Relaxed structures: Mg2Cd3S3Se2

A uniaxial stress strained Mg2Cd3S3Se2 along [001]. Positive strain is tensile. Indices refer to the conventional cell of the ordered crystal (Imm2). On the tetragonal axes of the simpler crystal in which Mg and Cd aren't told apart, [001] is of the type <001>. The atoms and the rest of the lattice relaxed, so that the only stress is the imposed one.

Mg2Cd3S3Se2 (Imm2), relaxed in HSE06 (VASP):
{"group": "Imm2", "cell": {"a": 4.18, "b": 4.187, "c": 29.318}, "sites": [["Cd", "2a", 0, 0, 0.4018], ["Cd", "2a", 0, 0, 0.6024], ["Cd", "2a", 0, 0, 0.7918], ["Mg", "2a", 0, 0, 0.0073], ["Mg", "2a", 0, 0, 0.197], ["S", "2b", 0, 0.5, 0.1524], ["S", "2b", 0, 0.5, 0.5521], ["S", "2b", 0, 0.5, 0.7415], ["Se", "2b", 0, 0.5, 0.3468], ["Se", "2b", 0, 0.5, 0.9569]]}

Mg2Cd3S3Se2 (Imm2), relaxed in PBEsol (VASP):
{"group": "Imm2", "cell": {"a": 4.164, "b": 4.168, "c": 29.009}, "sites": [["Cd", "2a", 0, 0, 0.4015], ["Cd", "2a", 0, 0, 0.6025], ["Cd", "2a", 0, 0, 0.7918], ["Mg", "2a", 0, 0, 0.0074], ["Mg", "2a", 0, 0, 0.1971], ["S", "2b", 0, 0.5, 0.1521], ["S", "2b", 0, 0.5, 0.5526], ["S", "2b", 0, 0.5, 0.742], ["Se", "2b", 0, 0.5, 0.3466], ["Se", "2b", 0, 0.5, 0.9564]]}

Mg2Cd3S3Se2 (Imm2), -1% uniaxial strain along [001], relaxed in HSE06 (VASP):
{"group": "Imm2", "cell": {"a": 4.197, "b": 4.204, "c": 29.025}, "sites": [["Cd", "2a", 0, 0, 0.4018], ["Cd", "2a", 0, 0, 0.6024], ["Cd", "2a", 0, 0, 0.7916], ["Mg", "2a", 0, 0, 0.0074], ["Mg", "2a", 0, 0, 0.1969], ["S", "2b", 0, 0.5, 0.1525], ["S", "2b", 0, 0.5, 0.5522], ["S", "2b", 0, 0.5, 0.7414], ["Se", "2b", 0, 0.5, 0.3467], ["Se", "2b", 0, 0.5, 0.9571]]}

Mg2Cd3S3Se2 (Imm2), -1% uniaxial strain along [001], relaxed in PBEsol (VASP):
{"group": "Imm2", "cell": {"a": 4.181, "b": 4.185, "c": 28.72}, "sites": [["Cd", "2b", 0, 0.5, 0.4015], ["Cd", "2b", 0, 0.5, 0.6025], ["Cd", "2b", 0, 0.5, 0.7916], ["Mg", "2b", 0, 0.5, 0.0076], ["Mg", "2b", 0, 0.5, 0.197], ["S", "2a", 0, 0, 0.1522], ["S", "2a", 0, 0, 0.5526], ["S", "2a", 0, 0, 0.7418], ["Se", "2a", 0, 0, 0.3466], ["Se", "2a", 0, 0, 0.9565]]}

Mg2Cd3S3Se2 (Imm2), -1% uniaxial strain along [001], relaxed in r2SCAN (VASP):
{"group": "Imm2", "cell": {"a": 4.194, "b": 4.203, "c": 28.961}, "sites": [["Cd", "2a", 0, 0, 0.4018], ["Cd", "2a", 0, 0, 0.6025], ["Cd", "2a", 0, 0, 0.7915], ["Mg", "2a", 0, 0, 0.0075], ["Mg", "2a", 0, 0, 0.1969], ["S", "2b", 0, 0.5, 0.1526], ["S", "2b", 0, 0.5, 0.5522], ["S", "2b", 0, 0.5, 0.7411], ["Se", "2b", 0, 0.5, 0.3467], ["Se", "2b", 0, 0.5, 0.9573]]}

Mg2Cd3S3Se2 (Imm2), -0.5% uniaxial strain along [001], relaxed in HSE06 (VASP):
{"group": "Imm2", "cell": {"a": 4.189, "b": 4.196, "c": 29.172}, "sites": [["Cd", "2a", 0, 0, 0.4018], ["Cd", "2a", 0, 0, 0.6024], ["Cd", "2a", 0, 0, 0.7917], ["Mg", "2a", 0, 0, 0.0073], ["Mg", "2a", 0, 0, 0.197], ["S", "2b", 0, 0.5, 0.1525], ["S", "2b", 0, 0.5, 0.5521], ["S", "2b", 0, 0.5, 0.7415], ["Se", "2b", 0, 0.5, 0.3468], ["Se", "2b", 0, 0.5, 0.957]]}

Mg2Cd3S3Se2 (Imm2), -0.5% uniaxial strain along [001], relaxed in PBEsol (VASP):
{"group": "Imm2", "cell": {"a": 4.173, "b": 4.176, "c": 28.865}, "sites": [["Cd", "2b", 0, 0.5, 0.4015], ["Cd", "2b", 0, 0.5, 0.6025], ["Cd", "2b", 0, 0.5, 0.7917], ["Mg", "2b", 0, 0.5, 0.0075], ["Mg", "2b", 0, 0.5, 0.197], ["S", "2a", 0, 0, 0.1522], ["S", "2a", 0, 0, 0.5526], ["S", "2a", 0, 0, 0.7419], ["Se", "2a", 0, 0, 0.3466], ["Se", "2a", 0, 0, 0.9565]]}

Mg2Cd3S3Se2 (Imm2), -0.5% uniaxial strain along [001], relaxed in r2SCAN (VASP):
{"group": "Imm2", "cell": {"a": 4.186, "b": 4.194, "c": 29.108}, "sites": [["Cd", "2b", 0, 0.5, 0.4018], ["Cd", "2b", 0, 0.5, 0.6024], ["Cd", "2b", 0, 0.5, 0.7916], ["Mg", "2b", 0, 0.5, 0.0074], ["Mg", "2b", 0, 0.5, 0.1969], ["S", "2a", 0, 0, 0.1526], ["S", "2a", 0, 0, 0.5521], ["S", "2a", 0, 0, 0.7412], ["Se", "2a", 0, 0, 0.3467], ["Se", "2a", 0, 0, 0.9572]]}

Mg2Cd3S3Se2 (Imm2), +0.5% uniaxial strain along [001], relaxed in HSE06 (VASP):
{"group": "Imm2", "cell": {"a": 4.172, "b": 4.179, "c": 29.465}, "sites": [["Cd", "2a", 0, 0, 0.4018], ["Cd", "2a", 0, 0, 0.6023], ["Cd", "2a", 0, 0, 0.7919], ["Mg", "2a", 0, 0, 0.0072], ["Mg", "2a", 0, 0, 0.197], ["S", "2b", 0, 0.5, 0.1524], ["S", "2b", 0, 0.5, 0.5521], ["S", "2b", 0, 0.5, 0.7416], ["Se", "2b", 0, 0.5, 0.3468], ["Se", "2b", 0, 0.5, 0.9569]]}

Mg2Cd3S3Se2 (Imm2), +0.5% uniaxial strain along [001], relaxed in PBEsol (VASP):
{"group": "Imm2", "cell": {"a": 4.155, "b": 4.159, "c": 29.155}, "sites": [["Cd", "2a", 0, 0, 0.4015], ["Cd", "2a", 0, 0, 0.6024], ["Cd", "2a", 0, 0, 0.7919], ["Mg", "2a", 0, 0, 0.0073], ["Mg", "2a", 0, 0, 0.1971], ["S", "2b", 0, 0.5, 0.1521], ["S", "2b", 0, 0.5, 0.5526], ["S", "2b", 0, 0.5, 0.742], ["Se", "2b", 0, 0.5, 0.3467], ["Se", "2b", 0, 0.5, 0.9563]]}

Mg2Cd3S3Se2 (Imm2), +0.5% uniaxial strain along [001], relaxed in r2SCAN (VASP):
{"group": "Imm2", "cell": {"a": 4.169, "b": 4.177, "c": 29.4}, "sites": [["Cd", "2b", 0, 0.5, 0.4018], ["Cd", "2b", 0, 0.5, 0.6024], ["Cd", "2b", 0, 0.5, 0.7917], ["Mg", "2b", 0, 0.5, 0.0073], ["Mg", "2b", 0, 0.5, 0.197], ["S", "2a", 0, 0, 0.1525], ["S", "2a", 0, 0, 0.5521], ["S", "2a", 0, 0, 0.7414], ["Se", "2a", 0, 0, 0.3468], ["Se", "2a", 0, 0, 0.957]]}

Mg2Cd3S3Se2 (Imm2), +1% uniaxial strain along [001], relaxed in HSE06 (VASP):
{"group": "Imm2", "cell": {"a": 4.163, "b": 4.171, "c": 29.611}, "sites": [["Cd", "2b", 0, 0.5, 0.4017], ["Cd", "2b", 0, 0.5, 0.6023], ["Cd", "2b", 0, 0.5, 0.792], ["Mg", "2b", 0, 0.5, 0.0071], ["Mg", "2b", 0, 0.5, 0.197], ["S", "2a", 0, 0, 0.1524], ["S", "2a", 0, 0, 0.5521], ["S", "2a", 0, 0, 0.7417], ["Se", "2a", 0, 0, 0.3469], ["Se", "2a", 0, 0, 0.9568]]}

Mg2Cd3S3Se2 (Imm2), +1% uniaxial strain along [001], relaxed in PBEsol (VASP):
{"group": "Imm2", "cell": {"a": 4.147, "b": 4.151, "c": 29.3}, "sites": [["Cd", "2b", 0, 0.5, 0.4014], ["Cd", "2b", 0, 0.5, 0.6024], ["Cd", "2b", 0, 0.5, 0.792], ["Mg", "2b", 0, 0.5, 0.0073], ["Mg", "2b", 0, 0.5, 0.1971], ["S", "2a", 0, 0, 0.1521], ["S", "2a", 0, 0, 0.5526], ["S", "2a", 0, 0, 0.7421], ["Se", "2a", 0, 0, 0.3467], ["Se", "2a", 0, 0, 0.9563]]}

Mg2Cd3S3Se2 (Imm2), +1% uniaxial strain along [001], relaxed in r2SCAN (VASP):
{"group": "Imm2", "cell": {"a": 4.16, "b": 4.168, "c": 29.546}, "sites": [["Cd", "2b", 0, 0.5, 0.4018], ["Cd", "2b", 0, 0.5, 0.6024], ["Cd", "2b", 0, 0.5, 0.7918], ["Mg", "2b", 0, 0.5, 0.0072], ["Mg", "2b", 0, 0.5, 0.197], ["S", "2a", 0, 0, 0.1525], ["S", "2a", 0, 0, 0.5521], ["S", "2a", 0, 0, 0.7415], ["Se", "2a", 0, 0, 0.3468], ["Se", "2a", 0, 0, 0.957]]}

Mg2Cd3S3Se2 (Imm2), +1% uniaxial strain along [001], other dimensions held, relaxed in HSE06 (VASP):
{"group": "Imm2", "cell": {"a": 4.18, "b": 4.187, "c": 29.611}, "sites": [["Cd", "2a", 0, 0, 0.4017], ["Cd", "2a", 0, 0, 0.6023], ["Cd", "2a", 0, 0, 0.792], ["Mg", "2a", 0, 0, 0.0071], ["Mg", "2a", 0, 0, 0.197], ["S", "2b", 0, 0.5, 0.1524], ["S", "2b", 0, 0.5, 0.5521], ["S", "2b", 0, 0.5, 0.7417], ["Se", "2b", 0, 0.5, 0.3468], ["Se", "2b", 0, 0.5, 0.9568]]}

Mg2Cd3S3Se2 (Imm2), +1% uniaxial strain along [001], other dimensions held, relaxed in PBEsol (VASP):
{"group": "Imm2", "cell": {"a": 4.164, "b": 4.167, "c": 29.3}, "sites": [["Cd", "2a", 0, 0, 0.4014], ["Cd", "2a", 0, 0, 0.6024], ["Cd", "2a", 0, 0, 0.792], ["Mg", "2a", 0, 0, 0.0073], ["Mg", "2a", 0, 0, 0.1971], ["S", "2b", 0, 0.5, 0.1521], ["S", "2b", 0, 0.5, 0.5526], ["S", "2b", 0, 0.5, 0.7421], ["Se", "2b", 0, 0.5, 0.3467], ["Se", "2b", 0, 0.5, 0.9562]]}

Mg2Cd3S3Se2 (Imm2), +1% uniaxial strain along [001], other dimensions held, relaxed in r2SCAN (VASP):
{"group": "Imm2", "cell": {"a": 4.177, "b": 4.186, "c": 29.546}, "sites": [["Cd", "2b", 0, 0.5, 0.4018], ["Cd", "2b", 0, 0.5, 0.6024], ["Cd", "2b", 0, 0.5, 0.7918], ["Mg", "2b", 0, 0.5, 0.0072], ["Mg", "2b", 0, 0.5, 0.197], ["S", "2a", 0, 0, 0.1525], ["S", "2a", 0, 0, 0.5521], ["S", "2a", 0, 0, 0.7415], ["Se", "2a", 0, 0, 0.3468], ["Se", "2a", 0, 0, 0.957]]}
